Relaxed structures: MnVO4

Films of MnVO4 with (100) faces were cut to different thicknesses. Each has the bulk's composition, and bare surfaces. Indices refer to the conventional cell of the ordered crystal (Cmmm). On the tetragonal axes of the simpler crystal in which V and Mn aren't told apart, (100) is of the type {110}. The in-plane lattice was held at the bulk's, and all atoms relaxed.

The (100) surface of MnVO4 (Cmmm), 6.3 Å film, spin-polarized, relaxed in PBEsol:
12
Lattice="6.3501 0 0 0 2.8032 0 0 0 18.6321" pbc="T T F"
O 0 0 6.38
Mn 0 1.402 7.482
O 1.955 1.402 7.592
O 4.395 1.402 7.592
V 3.175 0 8.01
O 0 0 8.903
O 3.175 0 9.729
V 0 0 10.622
O 1.22 1.402 11.04
O 5.13 1.402 11.04
Mn 3.175 1.402 11.15
O 3.175 0 12.252

The (100) surface of MnVO4 (Cmmm), 9.4 Å film, spin-polarized, relaxed in PBEsol:
18
Lattice="6.3501 0 0 0 2.8032 0 0 0 21.7744" pbc="T T F"
O 0 0 6.508
O 1.957 1.402 7.532
O 4.393 1.402 7.532
Mn 0 1.402 7.623
V 3.175 0 7.869
O 0 0 9.002
O 3.175 0 9.589
V 0 0 10.887
O 1.291 1.402 10.887
Mn 3.175 1.402 10.887
O 5.059 1.402 10.887
O 3.175 0 12.186
O 0 0 12.772
V 3.175 0 13.905
Mn 0 1.402 14.151
O 1.957 1.402 14.242
O 4.393 1.402 14.242
O 0 0 15.267

The (100) surface of MnVO4 (Cmmm), 12.6 Å film, spin-polarized, relaxed in PBEsol:
24
Lattice="6.3501 0 0 0 2.8032 0 0 0 24.9168" pbc="T T F"
O 0 0 6.396
Mn 0 1.402 7.503
O 1.959 1.402 7.533
O 4.391 1.402 7.533
V 3.175 0 7.929
O 0 0 8.897
O 3.175 0 9.653
V 0 0 10.685
O 1.269 1.402 10.857
O 5.081 1.402 10.857
Mn 3.175 1.402 11.003
O 3.175 0 12.18
O 0 0 12.737
Mn 0 1.402 13.913
O 1.906 1.402 14.06
O 4.444 1.402 14.06
V 3.175 0 14.232
O 0 0 15.264
O 3.175 0 16.02
V 0 0 16.988
O 1.216 1.402 17.384
Mn 3.175 1.402 17.414
O 5.134 1.402 17.384
O 3.175 0 18.521
